Relaxed structures: Ru2NiAl3

The amount of Au in strained Ru2NiAl3 was varied, by putting it in place of one Ru atom in cells of 24 and 12 atoms. In each cell the atoms and the lattice normal to the strained plane relaxed.

Ru2NiAl3 (Cmmm), under +0.75% of biaxial strain in the (001) plane, relaxed in PBEsol (VASP):
{"group": "Cmmm", "cell": {"a": 4.13, "b": 12.426, "c": 3.003}, "sites": [["Al", "2b", 0, 0.5, 0], ["Al", "4i", 0, 0.1682, 0], ["Ni", "2d", 0, 0, 0.5], ["Ru", "4j", 0, 0.339, 0.5]]}

Au substituting for Ru in Ru2NiAl3 (Cmmm), under +0.75% of biaxial strain in the (001) plane, 12.5% Au, relaxed in PBEsol (VASP):
24
Lattice="-2.0652 -6.2132 -3.0057 -2.0652 6.2132 -3.0057 4.1301 0 -6.0111" pbc="T T T"
Ni 0.004 -0.029 -10.482
Al 1.987 4.134 -9.064
Al 2.065 -4.234 -8.953
Al -0.079 -2.085 -8.957
Al -2.065 0.005 -8.993
Al 2.062 0.069 -8.974
Al 0 2.09 -9.005
Ru 2.069 -2.002 -7.596
Ru 0 -4.208 -7.514
Ni 0 0.008 -7.514
Ru 2.094 2.055 -7.5
Ru 0 4.23 -7.514
Al 0.078 -2.085 -6.071
Al -2.063 0.069 -6.054
Al 2.064 0.005 -6.036
Al -0.001 2.09 -6.023
Ru -0.029 -4.158 -4.522
Au -2.065 -2.043 -4.509
Ni -0.005 -0.029 -4.546
Ru -2.065 2.008 -4.509
Ru -0.004 4.211 -4.426
Al -0.001 1.979 -3.07
Al 0.078 -2.079 -2.958
Ni 0 -0.001 -1.503

Au substituting for Ru in Ru2NiAl3 (Cmmm), under +0.75% of biaxial strain in the (001) plane, 25% Au, relaxed in PBEsol (VASP):
12
Lattice="4.1303 0 3.0457 -4.1303 0 3.0457 2.0651 -6.2132 0" pbc="T T T"
Ni 2.06 -6.21 1.523
Ru 0.038 -4.12 1.523
Au 2.073 -2.06 1.523
Al -0.004 -6.155 2.996
Al -2.062 -4.227 2.957
Al 0.001 -2.057 3.043
Al 4.132 -2.057 3.048
Al 4.126 -6.155 3.096
Al 2.069 -4.227 3.134
Ru -0.033 -4.188 4.568
Ru 2.061 -1.99 4.568
Ni -0.005 -0.047 4.568
